Relaxed structures: MgHgZnTe3

One point defect at a time was put into MgHgZnTe3: Te-on-Zn antisite; Hg vacancy; Cu interstitial. The perfect cell has 24 atoms. Its lattice was held, and the atoms relaxed.

A neutral Te-on-Zn antisite in MgHgZnTe3 (P3m1), 24-atom cell, relaxed in PBEsol (VASP):
{"group": "P3m1", "cell": {"a": 8.954, "c": 11.035}, "sites": [["Hg", "1c", "2/3", "1/3", 0.0137], ["Hg", "3d", 0.1736, 0.3472, 0.0001], ["Mg", "1b", "1/3", "2/3", 0.6394], ["Mg", "3d", 0.3191, 0.1595, 0.6731], ["Te", "1a", 0, 0, 0.2517], ["Te", "1a", 0, 0, 0.5799], ["Te", "1b", "1/3", "2/3", 0.8897], ["Te", "1c", "2/3", "1/3", 0.2676], ["Te", "3d", 0.1896, 0.3792, 0.255], ["Te", "3d", 0.3341, 0.167, 0.9244], ["Te", "3d", 0.5051, 0.0102, 0.5838], ["Zn", "3d", 0.5058, 0.0116, 0.3496]]}

A neutral Hg vacancy in MgHgZnTe3 (P3m1), 24-atom cell, spin-polarized, relaxed in PBEsol (VASP):
{"group": "P3m1", "cell": {"a": 8.954, "c": 11.035}, "sites": [["Hg", "3d", 0.0171, 0.5085, 0.0001], ["Mg", "1c", "2/3", "1/3", 0.6562], ["Mg", "3d", 0.1664, 0.3328, 0.6703], ["Te", "1a", 0, 0, 0.2434], ["Te", "1b", "1/3", "2/3", 0.5773], ["Te", "1c", "2/3", "1/3", 0.9133], ["Te", "3d", 0.1474, 0.2949, 0.9259], ["Te", "3d", 0.3293, 0.1647, 0.571], ["Te", "3d", 0.5, 0, 0.2597], ["Zn", "1b", "1/3", "2/3", 0.3345], ["Zn", "3d", 0.3221, 0.161, 0.3284]]}

A neutral Cu interstitial in MgHgZnTe3 (P3m1), 24-atom cell, relaxed in PBEsol (VASP):
25
Lattice="8.9542 0 0 -4.4771 7.7546 0 0 0 11.0345" pbc="T T T"
Hg -0.104 0.255 0.092
Hg 1.975 3.844 0.092
Hg 0.368 7.539 0.144
Te 6.682 3.894 2.722
Te 8.905 0.013 2.845
Te 2.201 3.912 2.845
Te 4.467 0.004 2.866
Zn 2.186 1.322 3.501
Zn 6.684 1.362 3.58
Zn -0.079 5.159 3.58
Zn 4.508 5.15 3.571
Te 2.198 1.315 6.161
Te 6.701 1.33 6.225
Te -0.041 5.16 6.225
Te 4.44 5.191 6.221
Mg 2.184 6.492 7.136
Mg -0.012 2.589 7.241
Mg 4.435 2.591 7.159
Mg -2.265 6.494 7.159
Cu 1.76 1.575 9.604
Te 4.216 2.299 9.929
Te 2.482 6.325 9.924
Te -2.124 6.835 9.929
Te -0.454 2.852 9.99
Hg 5.844 4.382 10.964
